Relaxed structures: Hf2ZrN4

In Hf2ZrN4, a fraction x of the Zr atoms was replaced by Sn. Every composition used one cell of 14 atoms with 2 of these sites, and the atoms and the lattice relaxed.

Hf2ZrN4 (Cmcm), relaxed in PBEsol (VASP):
{"group": "Cmcm", "cell": {"a": 3.087, "b": 10.299, "c": 10.323}, "sites": [["Hf", "8f", 0, 0.3682, 0.5725], ["N", "4a", 0, 0, 0], ["N", "4c", 0, 0.4717, 0.75], ["N", "8f", 0, 0.2701, 0.1212], ["Zr", "4c", 0, 0.1152, 0.75]]}

Hf2ZrN4 (Cmcm), relaxed in r2SCAN (VASP):
{"group": "Cmcm", "cell": {"a": 3.101, "b": 10.342, "c": 10.401}, "sites": [["Hf", "8f", 0, 0.3683, 0.5724], ["N", "4a", 0, 0, 0], ["N", "4c", 0, 0.4719, 0.75], ["N", "8f", 0, 0.2698, 0.1201], ["Zr", "4c", 0, 0.115, 0.75]]}

Hf4ZrSnN8 (Amm2), unstable to distortion according to a learned potential, relaxed in PBEsol (VASP):
{"group": "Amm2", "cell": {"a": 10.459, "b": 3.092, "c": 10.27}, "sites": [["Hf", "4c", 0.1732, 0, 0.6301], ["Hf", "4c", 0.3179, 0, 0.3683], ["N", "2a", 0, 0, 0.5285], ["N", "2b", 0.5, 0, 0.4776], ["N", "4c", 0.128, 0, 0.2687], ["N", "4c", 0.2389, 0, 0.9948], ["N", "4c", 0.3665, 0, 0.7308], ["Sn", "2b", 0.5, 0, 0.1222], ["Zr", "2a", 0, 0, 0.8862]]}

Hf2SnN4 (Cmcm), unstable to distortion according to a learned potential, relaxed in PBEsol (VASP):
{"group": "Cmcm", "cell": {"a": 3.088, "b": 10.204, "c": 10.665}, "sites": [["Hf", "8f", 0, 0.3707, 0.5733], ["N", "4a", 0, 0, 0], ["N", "4c", 0, 0.4778, 0.75], ["N", "8f", 0, 0.2685, 0.1173], ["Sn", "4c", 0, 0.1226, 0.75]]}

Hf2SnN4 (Cmcm), unstable to distortion according to a learned potential, relaxed in r2SCAN (VASP):
{"group": "Cmcm", "cell": {"a": 3.092, "b": 10.246, "c": 10.699}, "sites": [["Hf", "8f", 0, 0.3711, 0.5735], ["N", "4a", 0, 0, 0], ["N", "4c", 0, 0.4785, 0.75], ["N", "8f", 0, 0.2683, 0.1175], ["Sn", "4c", 0, 0.1228, 0.75]]}
